Relaxed structures: TaVRu2

In TaVRu2, every Ru atom was replaced by Fe, Co, Rh or Ir. Each began in the structure of TaVRu2, and the atoms and the lattice relaxed within its symmetry.

TaVCo2 (P4/mmm), held on the lattice of TaVRu2, spin-polarized, relaxed in PBEsol (VASP):
{"group": "P4/mmm", "cell": {"a": 2.925, "c": 6.691}, "sites": [["Co", "2g", 0, 0, 0.2943], ["Ta", "1c", 0.5, 0.5, 0], ["V", "1d", 0.5, 0.5, 0.5]]}
